Tetragonal VNi12Ga3 from first principles

The starting structure is that of HfNi12Ga3 (P4/mmm), with Hf replaced by V.

VASP relaxed the atoms and the lattice in PBE, with PBE PAW potentials (V_pv, Ni_pv, Ga_d), a 520 eV cutoff, Gaussian smearing of 0.1 eV and 8×8×2 k-points along the computed cell's own vectors. The spins are collinear and spin–orbit coupling is left out, so no moment has an orbital part. An atom's moment is the part within a sphere round it, so the atoms' moments needn't add up to the cell's. In a test, a search of spin orders like the one below ended with antiparallel spins for three in four known antiferromagnets, and with parallel ones for seven in eight ferromagnets.

Computing times, on virtual CPUs of a shared server
Method | k-points | Work | Runs | Total CPU time
PBE (VASP) | 8×8×2 | 1 cell of 16 atoms, relaxed | 4 | 3.9 h
A total includes any relaxation, mostly from another method's geometry, and further runs for band edges, spin states, other properties or references, whose cells and meshes can differ.

The PBE formation energy is against the pure elements, each relaxed by the same method, and has no fitted corrections. In a test on known compounds, such values lay typically 0.05 eV per atom from measured enthalpies, and over 0.18 in one case of ten. It doesn't show whether the crystal is stable against other compounds.

The crystal is tetragonal, P4/mmm (No. 123), with a = 3.570 Å, c = 14.229 Å. These and the sites are of the conventional cell, and the computed one has 16 atoms.

Element | Site | Position | Spin moment in PBE (μB)
V | 1a | 0, 0, 0 | −0.05
Ni | 1c | 1/2, 1/2, 0 | 0.03
Ni | 2h | 1/2, 1/2, 0.2479 | 0.12
Ni | 1d | 1/2, 1/2, 1/2 | 0.26
Ni | 4i | 0, 1/2, 0.1211 | 0.04
Ni | 4i | 0, 1/2, 0.3743 | 0.21
Ga | 2g | 0, 0, 0.2504 | −0.01
Ga | 1b | 0, 0, 1/2 | −0.02

Net spin moment of the 16-atom cell: PBE gives 1.32 μB
Formation energy: PBE gives −0.296 eV/atom
Volume: PBE gives 11.34 Å³ per atom

In PBE the state given has parallel spins, and no gap or one of under 0.1 eV. Its spins started with sizes of 2.5 μB on V and 1.5 μB on Ni. The crystal was first relaxed from a start with parallel spins, and two other patterns of signs were then tried at that geometry. The first state is the one given. The nearest other had no atom with a moment of 0.1 μB or more, with a net moment of 0.01 μB for this cell, and lay 2 meV per atom of Ni or V above it. So small a difference leaves the true order open. The relaxation kept the symmetry of the atoms and their starting spins. Any distortions of under 0.02 Å were then averaged out.